Hexagonal NbMnFe4 from first principles

The starting structure is that of Fe2W (P6_3/mmc), with W replaced by equal parts of Nb and Mn in one ordered arrangement.

VASP relaxed the cell in PBE, with PBE PAW potentials (Mn_pv, Fe, Nb_sv), a 500 eV cutoff, Gaussian smearing of 0.1 eV. A copy was also relaxed with the machine-learned potential PET-OMat-S.

Computing times, on virtual CPUs of a shared server
Method | k-points | One run
PBE (VASP) | 8×8×5 | 2.8 min on 12 CPUs
PET-OMat-S | n/a | under 1 s on 1 CPU
One run is the wall time to compute the 12-atom cell from scratch, at fixed geometry with those k-points, plus any analysis of its bands, orbitals and charges, which differs between methods.

The density of states is a broadened average over interpolated bands, and can be 20% or more from the value at the Fermi level itself. The formation energy's elemental references include antiferromagnetic fcc Mn. The spins were started parallel, and another order may lie lower.

Hexagonal, P-6m2 (No. 187), with a = 4.755 Å, c = 7.786 Å
Mn 2h (1/3, 2/3, 0.186)
Fe 2i (2/3, 1/3, 0.252), 3j (0.3300, 0.1650, 0), 3k (0.0069, 0.5034, 1/2)
Nb 2g (0, 0, 0.306)

At 0 K, PET-OMat-S finds no imaginary vibration in a supercell of 48 atoms.

Property | Method and value
Formation energy (eV/atom) | PBE gives −0.053, PET-OMat-S gives −0.019
Spin moment per atom (μB) | PBE gives 1.66
Volume per atom (Å³) | PBE gives 12.71, PET-OMat-S gives 12.40
Bulk modulus (GPa) | PET-OMat-S gives 106
Density of states within 0.4 eV of E_F (states/eV per atom) | PBE gives 1.05

It has no band gap in PBE, and the states at the Fermi level are mainly Fe d.